Relaxed structures: AlB2N3

In AlB2N3, every N atom was replaced by P, As or Sb. Each began in the structure of AlB2N3, and the atoms and the lattice relaxed within its symmetry.

AlB2N3 (Cmcm), unstable to distortion according to a learned potential, relaxed in rev-vdW-DF2 (VASP):
{"group": "Cmcm", "cell": {"a": 2.677, "b": 14.377, "c": 6.529}, "sites": [["Al", "4c", 0, 0.337, 0.25], ["B", "4c", 0, 0.0112, 0.25], ["B", "4c", 0, 0.3388, 0.75], ["N", "4c", 0, 0.0876, 0.75], ["N", "4c", 0, 0.2105, 0.25], ["N", "4c", 0, 0.4388, 0.75]]}

AlB2P3 (Cmcm), unstable to distortion according to a learned potential, relaxed in rev-vdW-DF2 (VASP):
{"group": "Cmcm", "cell": {"a": 3.384, "b": 18.326, "c": 6.925}, "sites": [["Al", "4c", 0, 0.3291, 0.25], ["B", "4c", 0, 0.0057, 0.25], ["B", "4c", 0, 0.3449, 0.75], ["P", "4c", 0, 0.0953, 0.75], ["P", "4c", 0, 0.2039, 0.25], ["P", "4c", 0, 0.4461, 0.75]]}

AlB2As3 (Cmcm), unstable to distortion according to a learned potential, relaxed in rev-vdW-DF2 (VASP):
{"group": "Cmcm", "cell": {"a": 3.563, "b": 19.191, "c": 7.114}, "sites": [["Al", "4c", 0, 0.3297, 0.25], ["As", "4c", 0, 0.0963, 0.75], ["As", "4c", 0, 0.2055, 0.25], ["As", "4c", 0, 0.446, 0.75], ["B", "4c", 0, 0.0053, 0.25], ["B", "4c", 0, 0.3439, 0.75]]}

AlB2Sb3 (Cmcm), unstable to distortion according to a learned potential, relaxed in rev-vdW-DF2 (VASP):
{"group": "Cmcm", "cell": {"a": 3.914, "b": 21.05, "c": 7.293}, "sites": [["Al", "4c", 0, 0.3299, 0.25], ["B", "4c", 0, 0.0057, 0.25], ["B", "4c", 0, 0.3426, 0.75], ["Sb", "4c", 0, 0.0967, 0.75], ["Sb", "4c", 0, 0.2065, 0.25], ["Sb", "4c", 0, 0.4457, 0.75]]}
